Relaxed structures: Sn

Biaxial strain was applied to pure Sn in the (11-20) plane. Positive strain is tensile. The atoms and the rest of the lattice relaxed, so that the only stress is the imposed one.

Sn (P63/mmc), -1% biaxial strain in the (11-20) plane, relaxed in PBEsol (VASP):
{"group": "Cmcm", "cell": {"a": 4.644, "b": 7.908, "c": 7.5}, "sites": [["Sn", "8f", 0, 0.3322, 0.0619]]}

Sn (P63/mmc), -1% biaxial strain in the (11-20) plane, relaxed in PBE (Quantum ESPRESSO):
{"group": "Cmcm", "cell": {"a": 4.726, "b": 8.053, "c": 7.631}, "sites": [["Sn", "8f", 0, 0.3323, 0.0618]]}

Sn (P63/mmc), -2% biaxial strain in the (11-20) plane, relaxed in PBEsol (VASP):
{"group": "Cmcm", "cell": {"a": 4.68, "b": 7.828, "c": 7.424}, "sites": [["Sn", "8f", 0, 0.331, 0.0611]]}

Sn (P63/mmc), -2% biaxial strain in the (11-20) plane, relaxed in PBE (Quantum ESPRESSO):
{"group": "Cmcm", "cell": {"a": 4.759, "b": 7.971, "c": 7.554}, "sites": [["Sn", "8f", 0, 0.3312, 0.0611]]}

Sn (P63/mmc), -3% biaxial strain in the (11-20) plane, relaxed in PBEsol (VASP):
{"group": "Cmcm", "cell": {"a": 4.721, "b": 7.748, "c": 7.349}, "sites": [["Sn", "8f", 0, 0.3296, 0.0601]]}

Sn (P63/mmc), -3% biaxial strain in the (11-20) plane, relaxed in PBE (Quantum ESPRESSO):
{"group": "Cmcm", "cell": {"a": 4.796, "b": 7.89, "c": 7.476}, "sites": [["Sn", "8f", 0, 0.3299, 0.0602]]}

Sn (P63/mmc), -3% biaxial strain in the (11-20) plane, relaxed in r2SCAN (GPAW):
{"group": "Cmcm", "cell": {"a": 4.721, "b": 7.769, "c": 7.386}, "sites": [["Sn", "8f", 0, 0.33, 0.0607]]}

Sn (P63/mmc), -3% biaxial strain in the (11-20) plane, other dimensions held, relaxed in PBEsol (VASP):
{"group": "Cmcm", "cell": {"a": 4.612, "b": 7.748, "c": 7.349}, "sites": [["Sn", "8f", 0, 0.3312, 0.0612]]}

Sn (P63/mmc), -3% biaxial strain in the (11-20) plane, other dimensions held, relaxed in PBE (Quantum ESPRESSO):
{"group": "Cmcm", "cell": {"a": 4.696, "b": 7.89, "c": 7.476}, "sites": [["Sn", "8f", 0, 0.3313, 0.0612]]}
